Relaxed structures: Sc2InAl2N5

In Sc2InAl2N5, every In atom was replaced by Ga or Y. Each began in the structure of Sc2InAl2N5, and the atoms and the lattice relaxed within its symmetry.

Sc2InAl2N5 (R3m), relaxed in r2SCAN (our DFT code):
{"group": "R3m", "cell": {"a": 3.084, "c": 37.832}, "sites": [["Al", "3a", 0, 0, 0.4036], ["Al", "3a", 0, 0, 0.7981], ["In", "3a", 0, 0, 0.0031], ["N", "3a", 0, 0, 0.101], ["N", "3a", 0, 0, 0.2995], ["N", "3a", 0, 0, 0.4945], ["N", "3a", 0, 0, 0.7079], ["N", "3a", 0, 0, 0.8975], ["Sc", "3a", 0, 0, 0.1959], ["Sc", "3a", 0, 0, 0.5989]]}

Sc2InAl2N5 (R3m), relaxed in SOGGA (VASP):
{"group": "R3m", "cell": {"a": 3.075, "c": 37.661}, "sites": [["Al", "3a", 0, 0, 0.2017], ["Al", "3a", 0, 0, 0.5964], ["In", "3a", 0, 0, 0.9971], ["N", "3a", 0, 0, 0.1025], ["N", "3a", 0, 0, 0.292], ["N", "3a", 0, 0, 0.5053], ["N", "3a", 0, 0, 0.7008], ["N", "3a", 0, 0, 0.8989], ["Sc", "3a", 0, 0, 0.4012], ["Sc", "3a", 0, 0, 0.8041]]}

Sc2InAl2N5 (R3m), relaxed in r2SCAN+D3(BJ) (our DFT code):
{"group": "R3m", "cell": {"a": 3.072, "c": 37.693}, "sites": [["Al", "3a", 0, 0, 0.2019], ["Al", "3a", 0, 0, 0.5963], ["In", "3a", 0, 0, 0.9969], ["N", "3a", 0, 0, 0.1025], ["N", "3a", 0, 0, 0.292], ["N", "3a", 0, 0, 0.5055], ["N", "3a", 0, 0, 0.7005], ["N", "3a", 0, 0, 0.899], ["Sc", "3a", 0, 0, 0.4011], ["Sc", "3a", 0, 0, 0.8042]]}

Sc2GaAl2N5 (R3m), relaxed in r2SCAN (our DFT code):
{"group": "R3m", "cell": {"a": 3.023, "c": 36.897}, "sites": [["Al", "3a", 0, 0, 0.4007], ["Al", "3a", 0, 0, 0.7969], ["Ga", "3a", 0, 0, 0.0031], ["N", "3a", 0, 0, 0.0989], ["N", "3a", 0, 0, 0.3044], ["N", "3a", 0, 0, 0.4942], ["N", "3a", 0, 0, 0.7034], ["N", "3a", 0, 0, 0.8995], ["Sc", "3a", 0, 0, 0.1967], ["Sc", "3a", 0, 0, 0.6021]]}

Sc2GaAl2N5 (R3m), relaxed in PBEsol (our DFT code):
{"group": "R3m", "cell": {"a": 3.018, "c": 36.783}, "sites": [["Al", "3a", 0, 0, 0.2029], ["Al", "3a", 0, 0, 0.5993], ["Ga", "3a", 0, 0, 0.9972], ["N", "3a", 0, 0, 0.1005], ["N", "3a", 0, 0, 0.2967], ["N", "3a", 0, 0, 0.5055], ["N", "3a", 0, 0, 0.696], ["N", "3a", 0, 0, 0.901], ["Sc", "3a", 0, 0, 0.398], ["Sc", "3a", 0, 0, 0.8031]]}

Sc2YAl2N5 (R3m), relaxed in r2SCAN (our DFT code):
{"group": "R3m", "cell": {"a": 3.123, "c": 38.222}, "sites": [["Al", "3a", 0, 0, 0.2014], ["Al", "3a", 0, 0, 0.5952], ["N", "3a", 0, 0, 0.1035], ["N", "3a", 0, 0, 0.2908], ["N", "3a", 0, 0, 0.5054], ["N", "3a", 0, 0, 0.7018], ["N", "3a", 0, 0, 0.8982], ["Sc", "3a", 0, 0, 0.4028], ["Sc", "3a", 0, 0, 0.8046], ["Y", "3a", 0, 0, 0.9963]]}

Sc2YAl2N5 (R3m), relaxed in SOGGA (VASP):
{"group": "R3m", "cell": {"a": 3.109, "c": 37.976}, "sites": [["Al", "3a", 0, 0, 0.4046], ["Al", "3a", 0, 0, 0.7987], ["N", "3a", 0, 0, 0.1018], ["N", "3a", 0, 0, 0.2982], ["N", "3a", 0, 0, 0.4948], ["N", "3a", 0, 0, 0.709], ["N", "3a", 0, 0, 0.8965], ["Sc", "3a", 0, 0, 0.1955], ["Sc", "3a", 0, 0, 0.5973], ["Y", "3a", 0, 0, 0.0036]]}

Sc2YAl2N5 (R3m), relaxed in r2SCAN+D3(BJ) (our DFT code):
{"group": "R3m", "cell": {"a": 3.111, "c": 38.085}, "sites": [["Al", "3a", 0, 0, 0.4049], ["Al", "3a", 0, 0, 0.7985], ["N", "3a", 0, 0, 0.1019], ["N", "3a", 0, 0, 0.2982], ["N", "3a", 0, 0, 0.4946], ["N", "3a", 0, 0, 0.7093], ["N", "3a", 0, 0, 0.8964], ["Sc", "3a", 0, 0, 0.1953], ["Sc", "3a", 0, 0, 0.5972], ["Y", "3a", 0, 0, 0.0037]]}

Sc2GaAl2N5 (R3m), held on the lattice of Sc2InAl2N5, relaxed in r2SCAN (our DFT code):
{"group": "R3m", "cell": {"a": 3.084, "c": 37.832}, "sites": [["Al", "3a", 0, 0, 0.4007], ["Al", "3a", 0, 0, 0.797], ["Ga", "3a", 0, 0, 0.0028], ["N", "3a", 0, 0, 0.099], ["N", "3a", 0, 0, 0.3042], ["N", "3a", 0, 0, 0.4945], ["N", "3a", 0, 0, 0.7034], ["N", "3a", 0, 0, 0.8996], ["Sc", "3a", 0, 0, 0.1969], ["Sc", "3a", 0, 0, 0.602]]}

Sc2GaAl2N5 (R3m), held on the lattice of Sc2InAl2N5, relaxed in PBEsol (our DFT code):
{"group": "R3m", "cell": {"a": 3.078, "c": 37.7}, "sites": [["Al", "3a", 0, 0, 0.2027], ["Al", "3a", 0, 0, 0.5993], ["Ga", "3a", 0, 0, 0.9974], ["N", "3a", 0, 0, 0.1004], ["N", "3a", 0, 0, 0.2967], ["N", "3a", 0, 0, 0.5051], ["N", "3a", 0, 0, 0.6962], ["N", "3a", 0, 0, 0.9009], ["Sc", "3a", 0, 0, 0.3982], ["Sc", "3a", 0, 0, 0.803]]}
